Relaxed structures: Cu3TeS3Cl

One point defect at a time was put into strained Cu3TeS3Cl: S vacancy (site 2 of 2); Cu vacancy (site 1 of 2); Te vacancy. The perfect cell has 32 atoms. Its lattice was held, and the atoms relaxed.

Cu3TeS3Cl (Cm), under +0.5% of biaxial strain in the (11-20) plane, relaxed in PBE:
{"group": "Cm", "cell": {"a": 8.15, "b": 7.411, "c": 5.531, "beta": 96.69}, "sites": [["Cl", "2a", 0.065, 0.5, 0.4365], ["Cu", "2a", 0.2717, 0.5, 0.8015], ["Cu", "4b", 0.4845, 0.287, 0.2279], ["S", "2a", 0.4711, 0.5, 0.5257], ["S", "4b", 0.2233, 0.2517, 0.0292], ["Te", "2a", 0.2492, 0, 0.7494]]}

A neutral S vacancy (site 2 of 2) in Cu3TeS3Cl (Cm), under +0.5% of biaxial strain in the (11-20) plane, 32-atom cell, relaxed in PBE:
31
Lattice="-0.6441 5.4931 -7.4112 0.6441 -5.4931 -7.4112 -7.5062 -5.4933 0" pbc="T T T"
S -5.538 -5.446 -12.977
Cu -0.146 0.65 -12.775
Cu -3.663 -4.128 -12.732
Cl -7.306 -3.03 -11.344
S -4.048 -2.601 -11.085
Te -1.922 -1.386 -11.1
Cu -5.096 -6.489 -11.024
Cu -3.69 -4.229 -9.53
S -2.24 0.301 -9.307
S -1.653 -5.379 -9.239
S -5.704 -5.241 -9.238
Cu -0.247 1.406 -9.158
Te -5.959 -6.857 -7.411
Cu -1.045 -6.627 -7.411
Cl -2.756 -3.028 -7.411
Te -5.864 -1.59 -7.411
Cu -2.206 -0.829 -7.411
Cl -3.941 2.531 -7.411
S -0.555 2.857 -7.411
Cu -0.247 1.406 -5.664
S -1.653 -5.379 -5.584
S -5.704 -5.241 -5.585
S -2.24 0.301 -5.515
Cu -3.69 -4.229 -5.292
Cu -5.096 -6.489 -3.798
S -4.048 -2.601 -3.737
Te -1.922 -1.386 -3.722
Cl -7.306 -3.03 -3.478
Cu -3.663 -4.128 -2.091
Cu -0.146 0.65 -2.047
S -5.538 -5.446 -1.845

A neutral Cu vacancy (site 1 of 2) in Cu3TeS3Cl (Cm), under +0.5% of biaxial strain in the (11-20) plane, 32-atom cell, relaxed in PBE:
31
Lattice="-0.6441 5.4931 -7.4112 0.6441 -5.4931 -7.4112 -7.5062 -5.4933 0" pbc="T T T"
S -5.668 -5.351 -12.946
Cu -3.698 -4.196 -12.672
Cu -5.173 -6.624 -11.11
Cl -7.28 -3.094 -11.14
S -4.006 -2.605 -11.072
Te -1.893 -1.297 -11.042
Cu -3.734 -4.188 -9.415
S -5.716 -5.353 -9.281
S -2.317 0.222 -9.268
S -1.623 -5.352 -9.233
Cu -0.294 1.268 -9.07
Cu 0.409 -4.294 -8.982
Te -5.337 -6.926 -7.411
Cu -1.062 -6.622 -7.411
Cl -3.161 -3.097 -7.411
S 0.108 -2.677 -7.411
Te -5.919 -1.405 -7.411
Cl -3.842 2.415 -7.411
S -0.541 2.847 -7.411
Cu 0.409 -4.294 -5.84
Cu -0.294 1.268 -5.752
S -1.623 -5.352 -5.589
S -2.317 0.222 -5.554
S -5.716 -5.353 -5.541
Cu -3.734 -4.188 -5.408
S -4.006 -2.605 -3.75
Te -1.893 -1.297 -3.78
Cu -5.173 -6.624 -3.713
Cl -7.28 -3.094 -3.683
Cu -3.698 -4.196 -2.151
S -5.668 -5.351 -1.876

A neutral Te vacancy in Cu3TeS3Cl (Cm), under +0.5% of biaxial strain in the (11-20) plane, 32-atom cell, relaxed in PBE:
31
Lattice="-0.6441 5.4931 -7.4112 0.6441 -5.4931 -7.4112 -7.5062 -5.4933 0" pbc="T T T"
Cu -7.571 -4.293 -13.179
S -5.632 -5.459 -13.091
Cu -3.804 -4.267 -12.776
Cu -5.209 -6.573 -11.236
Cl -7.293 -3.099 -11.155
Te -1.911 -1.318 -11.173
S -3.991 -2.646 -11.149
Cu -3.703 -4.16 -9.415
S -5.681 -5.368 -9.325
S -1.605 -5.297 -9.177
S -2.227 0.177 -9.246
Cu -0.269 1.372 -8.983
Te -5.402 -6.897 -7.411
Cl -3.549 -2.873 -7.411
S 0.009 -2.668 -7.411
Cu -1.866 -1.183 -7.411
Cl -3.839 2.448 -7.411
S -0.406 2.909 -7.411
Cu -2.256 4.209 -7.411
Cu -0.269 1.372 -5.839
S -1.605 -5.297 -5.645
S -2.227 0.177 -5.577
S -5.681 -5.368 -5.497
Cu -3.703 -4.16 -5.407
Cl -7.293 -3.099 -3.667
S -3.991 -2.646 -3.673
Cu -5.209 -6.573 -3.586
Te -1.911 -1.318 -3.649
Cu -3.804 -4.267 -2.046
S -5.632 -5.459 -1.731
Cu -7.571 -4.293 -1.644
